Relaxed structures: ZrGe2O6

In ZrGe2O6, one Zr atom in 4 was replaced by V, Y or Bi. All runs used one cell of 36 atoms, in which the atoms and the lattice relaxed.

ZrGe2O6 (C2/c), relaxed in HSE06:
{"group": "C2/c", "cell": {"a": 10.269, "b": 9.339, "c": 5.675, "beta": 109.37}, "sites": [["Ge", "8f", 0.2025, 0.4183, 0.2544], ["O", "8f", 0.1155, 0.0609, 0.6278], ["O", "8f", 0.1369, 0.4892, 0.9562], ["O", "8f", 0.1446, 0.2434, 0.2356], ["Zr", "4e", 0, 0.1092, 0.25]]}

V substituting for Zr in ZrGe2O6 (C2/c), 1 in 4, spin-polarized, relaxed in r2SCAN:
{"group": "C2", "cell": {"a": 12.357, "b": 9.212, "c": 10.153, "beta": 121.04}, "sites": [["Ge", "4c", 0.0046, 0.2959, 0.7058], ["Ge", "4c", 0.006, 0.7861, 0.8057], ["Ge", "4c", 0.246, 0.4669, 0.9545], ["Ge", "4c", 0.2477, 0.9477, 0.4442], ["O", "4c", 0.007, 0.6076, 0.1438], ["O", "4c", 0.0186, 0.1175, 0.662], ["O", "4c", 0.0516, 0.3162, 0.1663], ["O", "4c", 0.0622, 0.8075, 0.6781], ["O", "4c", 0.1006, 0.3795, 0.4684], ["O", "4c", 0.1042, 0.891, 0.9662], ["O", "4c", 0.1489, 0.8458, 0.2815], ["O", "4c", 0.1491, 0.3822, 0.7788], ["O", "4c", 0.1782, 0.4462, 0.0715], ["O", "4c", 0.19, 0.9338, 0.5716], ["O", "4c", 0.2388, 0.147, 0.0804], ["O", "4c", 0.2492, 0.1251, 0.3898], ["V", "2a", 0, 0.4861, 0], ["Zr", "2b", 0, 0.9828, 0.5], ["Zr", "4c", 0.2422, 0.2696, 0.2437]]}

V substituting for Zr in ZrGe2O6 (C2/c), 1 in 4, spin-polarized, relaxed in PBEsol:
{"group": "C2", "cell": {"a": 12.387, "b": 9.197, "c": 10.185, "beta": 121.16}, "sites": [["Ge", "4c", 0.0023, 0.2965, 0.7051], ["Ge", "4c", 0.0081, 0.7862, 0.8067], ["Ge", "4c", 0.244, 0.4667, 0.954], ["Ge", "4c", 0.2456, 0.9469, 0.4432], ["O", "4c", 0.0051, 0.606, 0.1428], ["O", "4c", 0.0145, 0.1173, 0.6583], ["O", "4c", 0.0524, 0.3169, 0.1653], ["O", "4c", 0.0629, 0.8089, 0.6775], ["O", "4c", 0.0996, 0.3858, 0.4682], ["O", "4c", 0.1029, 0.897, 0.9652], ["O", "4c", 0.1496, 0.84, 0.2821], ["O", "4c", 0.1504, 0.3769, 0.7795], ["O", "4c", 0.1773, 0.4455, 0.0724], ["O", "4c", 0.1893, 0.9324, 0.5722], ["O", "4c", 0.244, 0.1484, 0.0836], ["O", "4c", 0.2449, 0.1249, 0.3854], ["V", "2a", 0, 0.4858, 0], ["Zr", "2b", 0, 0.9823, 0.5], ["Zr", "4c", 0.2425, 0.2698, 0.2439]]}

V substituting for Zr in ZrGe2O6 (C2/c), 1 in 4, spin-polarized, relaxed in HSE06:
{"group": "C2", "cell": {"a": 12.398, "b": 9.196, "c": 10.18, "beta": 121.04}, "sites": [["Ge", "4c", 0.002, 0.2955, 0.7049], ["Ge", "4c", 0.0069, 0.7864, 0.8057], ["Ge", "4c", 0.2441, 0.4652, 0.9531], ["Ge", "4c", 0.2461, 0.9493, 0.4444], ["O", "4c", 0.0061, 0.6092, 0.1406], ["O", "4c", 0.0144, 0.1178, 0.6577], ["O", "4c", 0.053, 0.3171, 0.167], ["O", "4c", 0.0631, 0.8082, 0.6789], ["O", "4c", 0.102, 0.3834, 0.4662], ["O", "4c", 0.106, 0.8907, 0.9652], ["O", "4c", 0.1473, 0.8465, 0.2831], ["O", "4c", 0.148, 0.3774, 0.7802], ["O", "4c", 0.1772, 0.4448, 0.0701], ["O", "4c", 0.189, 0.9335, 0.5715], ["O", "4c", 0.2415, 0.1446, 0.0852], ["O", "4c", 0.2475, 0.1259, 0.388], ["V", "2a", 0, 0.4869, 0], ["Zr", "2b", 0, 0.9824, 0.5], ["Zr", "4c", 0.2424, 0.2699, 0.2436]]}

Y substituting for Zr in ZrGe2O6 (C2/c), 1 in 4, spin-polarized, relaxed in r2SCAN:
{"group": "C2", "cell": {"a": 12.576, "b": 9.428, "c": 10.345, "beta": 121.69}, "sites": [["Ge", "4c", 0.0014, 0.7999, 0.2081], ["Ge", "4c", 0.0037, 0.2914, 0.3009], ["Ge", "4c", 0.2481, 0.4625, 0.5439], ["Ge", "4c", 0.2497, 0.9506, 0.0503], ["O", "4c", 0.0054, 0.1177, 0.6518], ["O", "4c", 0.0156, 0.6223, 0.1792], ["O", "4c", 0.0601, 0.8199, 0.6737], ["O", "4c", 0.0651, 0.3084, 0.1826], ["O", "4c", 0.1012, 0.8749, 0.9702], ["O", "4c", 0.103, 0.3824, 0.4692], ["O", "4c", 0.1466, 0.8803, 0.2822], ["O", "4c", 0.1472, 0.3583, 0.7841], ["O", "4c", 0.191, 0.9384, 0.5752], ["O", "4c", 0.199, 0.4319, 0.0775], ["O", "4c", 0.2337, 0.6359, 0.5874], ["O", "4c", 0.2422, 0.1238, 0.1025], ["Y", "2a", 0, 0.4852, 0], ["Zr", "2b", 0, 0.9867, 0.5], ["Zr", "4c", 0.2489, 0.7653, 0.749]]}

Y substituting for Zr in ZrGe2O6 (C2/c), 1 in 4, spin-polarized, relaxed in PBEsol:
{"group": "C2", "cell": {"a": 12.629, "b": 9.405, "c": 10.384, "beta": 121.99}, "sites": [["Ge", "4c", 0.0008, 0.7975, 0.7924], ["Ge", "4c", 0.0058, 0.292, 0.3009], ["Ge", "4c", 0.2483, 0.4506, 0.9494], ["Ge", "4c", 0.2494, 0.963, 0.4559], ["O", "4c", 0.0013, 0.1176, 0.648], ["O", "4c", 0.0113, 0.6199, 0.1758], ["O", "4c", 0.0612, 0.8204, 0.673], ["O", "4c", 0.0655, 0.3094, 0.1812], ["O", "4c", 0.1007, 0.8792, 0.9697], ["O", "4c", 0.1024, 0.3878, 0.4686], ["O", "4c", 0.1466, 0.876, 0.2826], ["O", "4c", 0.148, 0.3533, 0.7844], ["O", "4c", 0.1902, 0.9378, 0.5764], ["O", "4c", 0.1979, 0.4313, 0.078], ["O", "4c", 0.2374, 0.6372, 0.5902], ["O", "4c", 0.2445, 0.1241, 0.1054], ["Y", "2a", 0, 0.4871, 0], ["Zr", "2b", 0, 0.9861, 0.5], ["Zr", "4c", 0.2493, 0.7661, 0.7496]]}

Y substituting for Zr in ZrGe2O6 (C2/c), 1 in 4, spin-polarized, relaxed in HSE06:
{"group": "C2", "cell": {"a": 12.62, "b": 9.418, "c": 10.367, "beta": 121.58}, "sites": [["Ge", "4c", 0.0012, 0.8032, 0.7937], ["Ge", "4c", 0.0055, 0.2913, 0.3021], ["Ge", "4c", 0.2483, 0.4514, 0.9488], ["Ge", "4c", 0.2497, 0.9611, 0.4542], ["O", "4c", 0.004, 0.1183, 0.6492], ["O", "4c", 0.0133, 0.6241, 0.1757], ["O", "4c", 0.0612, 0.8209, 0.6746], ["O", "4c", 0.0667, 0.3085, 0.184], ["O", "4c", 0.1033, 0.878, 0.9699], ["O", "4c", 0.1047, 0.3836, 0.4681], ["O", "4c", 0.1446, 0.3582, 0.7854], ["O", "4c", 0.1455, 0.8761, 0.2831], ["O", "4c", 0.1892, 0.9371, 0.5733], ["O", "4c", 0.1979, 0.4317, 0.0772], ["O", "4c", 0.2362, 0.6338, 0.5915], ["O", "4c", 0.2462, 0.1242, 0.1058], ["Y", "2a", 0, 0.4809, 0], ["Zr", "2b", 0, 0.9867, 0.5], ["Zr", "4c", 0.2484, 0.7646, 0.7483]]}

Bi substituting for Zr in ZrGe2O6 (C2/c), 1 in 4, spin-polarized, relaxed in r2SCAN:
{"group": "C2", "cell": {"a": 12.509, "b": 9.393, "c": 10.266, "beta": 121.46}, "sites": [["Bi", "2a", 0, 0.4956, 0], ["Ge", "4c", 0.0031, 0.2942, 0.3011], ["Ge", "4c", 0.0051, 0.7946, 0.2083], ["Ge", "4c", 0.2462, 0.9495, 0.0516], ["Ge", "4c", 0.2491, 0.4644, 0.5448], ["O", "4c", 0.007, 0.1191, 0.6539], ["O", "4c", 0.0291, 0.6138, 0.1959], ["O", "4c", 0.0592, 0.8169, 0.6747], ["O", "4c", 0.0625, 0.3103, 0.1778], ["O", "4c", 0.1046, 0.8578, 0.9742], ["O", "4c", 0.1049, 0.3814, 0.4714], ["O", "4c", 0.1438, 0.8887, 0.2782], ["O", "4c", 0.1463, 0.3644, 0.7798], ["O", "4c", 0.1906, 0.9397, 0.5759], ["O", "4c", 0.1999, 0.436, 0.0776], ["O", "4c", 0.2329, 0.6397, 0.5843], ["O", "4c", 0.2337, 0.1234, 0.098], ["Zr", "2b", 0, 0.9876, 0.5], ["Zr", "4c", 0.2477, 0.7644, 0.7484]]}

Bi substituting for Zr in ZrGe2O6 (C2/c), 1 in 4, spin-polarized, relaxed in PBEsol:
{"group": "C2", "cell": {"a": 12.561, "b": 9.381, "c": 10.302, "beta": 121.58}, "sites": [["Bi", "2a", 0, 0.4951, 0], ["Ge", "4c", 0.0035, 0.795, 0.2077], ["Ge", "4c", 0.0059, 0.2948, 0.3024], ["Ge", "4c", 0.2484, 0.9481, 0.053], ["Ge", "4c", 0.2488, 0.9653, 0.4551], ["O", "4c", 0.0018, 0.1188, 0.6494], ["O", "4c", 0.026, 0.6128, 0.1946], ["O", "4c", 0.06, 0.8184, 0.6743], ["O", "4c", 0.064, 0.3105, 0.1775], ["O", "4c", 0.1041, 0.3876, 0.4711], ["O", "4c", 0.1042, 0.8608, 0.9753], ["O", "4c", 0.1444, 0.8863, 0.2779], ["O", "4c", 0.1468, 0.3572, 0.7801], ["O", "4c", 0.1897, 0.9391, 0.577], ["O", "4c", 0.1995, 0.435, 0.0782], ["O", "4c", 0.2362, 0.6417, 0.586], ["O", "4c", 0.2379, 0.1226, 0.1028], ["Zr", "2b", 0, 0.9873, 0.5], ["Zr", "4c", 0.2472, 0.7649, 0.748]]}

Bi substituting for Zr in ZrGe2O6 (C2/c), 1 in 4, spin-polarized, relaxed in HSE06:
{"group": "C2", "cell": {"a": 12.558, "b": 9.388, "c": 10.302, "beta": 121.43}, "sites": [["Bi", "2a", 0, 0.4932, 0], ["Ge", "4c", 0.0019, 0.7955, 0.2059], ["Ge", "4c", 0.0045, 0.2937, 0.3019], ["Ge", "4c", 0.249, 0.9626, 0.4537], ["Ge", "4c", 0.249, 0.9513, 0.052], ["O", "4c", 0.0053, 0.1196, 0.6505], ["O", "4c", 0.022, 0.6153, 0.1865], ["O", "4c", 0.0606, 0.8178, 0.6758], ["O", "4c", 0.0643, 0.3102, 0.1797], ["O", "4c", 0.1051, 0.8665, 0.972], ["O", "4c", 0.1057, 0.3835, 0.4694], ["O", "4c", 0.1437, 0.8823, 0.2803], ["O", "4c", 0.145, 0.3621, 0.7827], ["O", "4c", 0.189, 0.938, 0.5742], ["O", "4c", 0.1981, 0.4359, 0.0773], ["O", "4c", 0.236, 0.6369, 0.589], ["O", "4c", 0.2381, 0.1244, 0.1015], ["Zr", "2b", 0, 0.9869, 0.5], ["Zr", "4c", 0.2475, 0.7643, 0.7476]]}
